Orthorhombic GaAl6NAs6 from first principles

This crystal was built from GaAl6PAs6 (Imm2; itself made from AlAs by substitution) by replacing P by N.

How was it computed?
PBE: plane-wave DFT (VASP), gave the structure
PET-OMAD-S+D3(BJ): machine-learned potential, relaxed for itself
LAK: meta-GGA DFT (VASP), at the PBE geometry

Computing times, on virtual CPUs of a shared server
Method | k-points | One run
PBE (VASP) | 6×6×6 | 4.6 min on 2 CPUs
LAK (VASP) | 6×6×6 | 33 min on 4 CPUs
PET-OMAD-S+D3(BJ) | n/a | under 1 s on 1 CPU
One run is the wall time to compute the 14-atom cell from scratch, at fixed geometry with those k-points, plus any analysis of its bands, orbitals and charges, which differs between methods.

What does the calculation predict?
Property | PBE | PET-OMAD-S+D3(BJ) | LAK
Band gap (eV) | 0.96 | n/a | 1.66
Formation energy (eV/atom) | −0.442 | −0.377 | n/a
Volume per atom (Å³) | 21.07 | 19.87 | n/a
Bulk modulus (GPa) | n/a | 82 | n/a

In PBE the gap is direct; the valence edge is mainly As p; the conduction edge is mainly As s and Al s.

What is known of its stability?
At 0 K, PET-OMAD-S+D3(BJ) finds no imaginary vibration in a supercell of 56 atoms.

Where are the atoms?
The crystal is orthorhombic (Imm2). Its primitive cell in POSCAR format:
GaAl6NAs6
1.0
-3.9359 0 0
0 3.9361 0
1.968 -1.9681 -19.0439
Al N Ga As
6 1 1 6
Direct
0.9831 0.9831 0.9663
0.5598 0.5598 0.1196
0.7143 0.7143 0.4286
0.2915 0.2915 0.5831
0.8688 0.8688 0.7375
0.4454 0.4454 0.8907
0.4643 0.9643 0.9285
0.1371 0.1371 0.2742
0.0216 0.5216 0.0432
0.5983 0.0983 0.1966
0.1758 0.6758 0.3517
0.7529 0.2529 0.5059
0.3301 0.8301 0.6603
0.9069 0.4069 0.8138